Relaxed structures: BeAgVO4

One point defect at a time was put into BeAgVO4: Ag vacancy; Be-on-Ag antisite; Be interstitial. The perfect cell has 35 atoms. Its lattice was held, and the atoms relaxed.

BeAgVO4 (I-4), relaxed in r2SCAN+D3(BJ)-ATM:
{"group": "I-4", "cell": {"a": 4.862, "c": 7.55}, "sites": [["Ag", "2a", 0, 0, 0], ["Be", "2d", 0, 0.5, 0.75], ["O", "8g", 0.1318, 0.741, 0.6283], ["V", "2b", 0, 0, 0.5]]}

A neutral Ag vacancy in BeAgVO4 (I-4), 35-atom cell, spin-polarized, relaxed in r2SCAN:
{"group": "I-4", "cell": {"a": 10.907, "c": 7.584}, "sites": [["Ag", "8g", 0.1026, 0.701, 0.4971], ["Be", "2d", 0, 0.5, 0.75], ["Be", "8g", 0.1014, 0.1985, 0.2501], ["O", "8g", 0.0002, 0.1318, 0.3762], ["O", "8g", 0.0341, 0.2977, 0.1233], ["O", "8g", 0.0634, 0.3987, 0.6229], ["O", "8g", 0.0994, 0.8181, 0.8564], ["O", "8g", 0.2009, 0.2719, 0.3773], ["V", "2b", 0, 0, 0.5], ["V", "8g", 0.098, 0.6986, 0.9954]]}

A neutral Ag vacancy in BeAgVO4 (I-4), 35-atom cell, spin-polarized, relaxed in PBEsol:
{"group": "I-4", "cell": {"a": 10.78, "c": 7.648}, "sites": [["Ag", "8g", 0.1027, 0.2991, 0.4972], ["Be", "2d", 0, 0.5, 0.75], ["Be", "8g", 0.1018, 0.8014, 0.2505], ["O", "8g", 0.0017, 0.1331, 0.3763], ["O", "8g", 0.0354, 0.7009, 0.123], ["O", "8g", 0.0615, 0.6032, 0.6224], ["O", "8g", 0.0978, 0.1811, 0.857], ["O", "8g", 0.2027, 0.7299, 0.3785], ["V", "2b", 0, 0, 0.5], ["V", "8g", 0.098, 0.3017, 0.9953]]}

A neutral Ag vacancy in BeAgVO4 (I-4), 35-atom cell, spin-polarized, relaxed in r2SCAN+D3(BJ)-ATM:
{"group": "I-4", "cell": {"a": 10.872, "c": 7.55}, "sites": [["Ag", "8g", 0.1022, 0.2992, 0.4969], ["Be", "2d", 0, 0.5, 0.75], ["Be", "8g", 0.1015, 0.8017, 0.25], ["O", "8g", 0.0005, 0.1321, 0.3758], ["O", "8g", 0.0342, 0.7013, 0.1244], ["O", "8g", 0.0638, 0.6019, 0.6235], ["O", "8g", 0.0981, 0.1806, 0.8571], ["O", "8g", 0.202, 0.7287, 0.3767], ["V", "2b", 0, 0, 0.5], ["V", "8g", 0.098, 0.3009, 0.9958]]}

A neutral Be-on-Ag antisite in BeAgVO4 (I-4), 35-atom cell, spin-polarized, relaxed in r2SCAN:
{"group": "I-4", "cell": {"a": 10.907, "c": 7.584}, "sites": [["Ag", "8g", 0.0929, 0.6921, 0.5055], ["Be", "2a", 0, 0, 0], ["Be", "2d", 0, 0.5, 0.75], ["Be", "8g", 0.0949, 0.1939, 0.2439], ["O", "8g", 0.0029, 0.8699, 0.3741], ["O", "8g", 0.0236, 0.3018, 0.1363], ["O", "8g", 0.0866, 0.8677, 0.9108], ["O", "8g", 0.0917, 0.4074, 0.6349], ["O", "8g", 0.2024, 0.2633, 0.3652], ["V", "2b", 0, 0, 0.5], ["V", "8g", 0.1028, 0.7153, 0.0079]]}

A neutral Be-on-Ag antisite in BeAgVO4 (I-4), 35-atom cell, spin-polarized, relaxed in PBEsol:
{"group": "I-4", "cell": {"a": 10.78, "c": 7.648}, "sites": [["Ag", "8g", 0.0936, 0.3061, 0.5072], ["Be", "2a", 0, 0, 0], ["Be", "2d", 0, 0.5, 0.75], ["Be", "8g", 0.0955, 0.8059, 0.2435], ["O", "8g", 0.004, 0.1321, 0.3746], ["O", "8g", 0.0264, 0.6968, 0.1317], ["O", "8g", 0.0851, 0.132, 0.9094], ["O", "8g", 0.0888, 0.5957, 0.6334], ["O", "8g", 0.204, 0.7367, 0.3646], ["V", "2b", 0, 0, 0.5], ["V", "8g", 0.1027, 0.2854, 0.0069]]}

A neutral Be-on-Ag antisite in BeAgVO4 (I-4), 35-atom cell, spin-polarized, relaxed in r2SCAN+D3(BJ)-ATM:
{"group": "I-4", "cell": {"a": 10.872, "c": 7.55}, "sites": [["Ag", "8g", 0.0925, 0.3082, 0.006], ["Be", "2b", 0, 0, 0.5], ["Be", "2c", 0, 0.5, 0.25], ["Be", "8g", 0.0948, 0.8061, 0.7436], ["O", "8g", 0.004, 0.1304, 0.8735], ["O", "8g", 0.0237, 0.6972, 0.6365], ["O", "8g", 0.0864, 0.132, 0.4108], ["O", "8g", 0.0913, 0.5937, 0.1354], ["O", "8g", 0.2029, 0.7373, 0.8644], ["V", "2a", 0, 0, 0], ["V", "8g", 0.1032, 0.2848, 0.5079]]}
